Relaxed structures: Ca2PbTiO6

In Ca2PbTiO6, every Ti atom was replaced by Mn, Sn or Hf. Each began in the structure of Ca2PbTiO6, and the atoms and the lattice relaxed within its symmetry.

Ca2PbSnO6 (I4/m), held on the lattice of Ca2PbTiO6, relaxed in PBEsol (VASP):
{"group": "I4/m", "cell": {"a": 5.548, "c": 8.098}, "sites": [["Ca", "4d", 0, 0.5, 0.25], ["O", "4e", 0, 0, 0.245], ["O", "8h", 0.1596, 0.6717, 0], ["Pb", "2b", 0, 0, 0.5], ["Sn", "2a", 0, 0, 0]]}
